Relaxed structures: FeNiBP

Hydrostatic pressure was applied to FeNiBP. The atoms and the lattice relaxed at each pressure.

FeNiBP (Pm), at 2 GPa, relaxed in PBEsol (VASP):
{"group": "Pm", "cell": {"a": 4.084, "b": 3.213, "c": 5.714, "beta": 92.61}, "sites": [["B", "1b", 0.634, 0.5, 0.5471], ["B", "1b", 0.8425, 0.5, 0.0418], ["Fe", "1a", 0.6283, 0, 0.8234], ["Fe", "1b", 0.3955, 0.5, 0.1787], ["Ni", "1a", 0.8813, 0, 0.3171], ["Ni", "1b", 0.0969, 0.5, 0.6667], ["P", "1a", 0.1433, 0, 0.9646], ["P", "1a", 0.3782, 0, 0.4606]]}

FeNiBP (Pm), at 4 GPa, relaxed in PBEsol (VASP):
{"group": "Pm", "cell": {"a": 4.078, "b": 3.209, "c": 5.686, "beta": 92.52}, "sites": [["B", "1b", 0.6341, 0.5, 0.5472], ["B", "1b", 0.8429, 0.5, 0.0415], ["Fe", "1a", 0.6284, 0, 0.8229], ["Fe", "1b", 0.3957, 0.5, 0.1791], ["Ni", "1a", 0.8808, 0, 0.3174], ["Ni", "1b", 0.0971, 0.5, 0.6668], ["P", "1a", 0.1433, 0, 0.9646], ["P", "1a", 0.3777, 0, 0.4604]]}

FeNiBP (Pm), at 6 GPa, relaxed in PBEsol (VASP):
{"group": "Pm", "cell": {"a": 4.071, "b": 3.204, "c": 5.66, "beta": 92.43}, "sites": [["B", "1b", 0.6341, 0.5, 0.5473], ["B", "1b", 0.8433, 0.5, 0.0411], ["Fe", "1a", 0.6285, 0, 0.8226], ["Fe", "1b", 0.3958, 0.5, 0.1793], ["Ni", "1a", 0.8802, 0, 0.3177], ["Ni", "1b", 0.0973, 0.5, 0.6669], ["P", "1a", 0.1435, 0, 0.9647], ["P", "1a", 0.3773, 0, 0.4604]]}

FeNiBP (Pm), at 8 GPa, relaxed in PBEsol (VASP):
{"group": "Pm", "cell": {"a": 4.065, "b": 3.199, "c": 5.636, "beta": 92.36}, "sites": [["B", "1b", 0.6342, 0.5, 0.5474], ["B", "1b", 0.8437, 0.5, 0.041], ["Fe", "1a", 0.6287, 0, 0.8223], ["Fe", "1b", 0.3959, 0.5, 0.1795], ["Ni", "1a", 0.8797, 0, 0.3179], ["Ni", "1b", 0.0974, 0.5, 0.667], ["P", "1a", 0.1436, 0, 0.9647], ["P", "1a", 0.3768, 0, 0.4603]]}
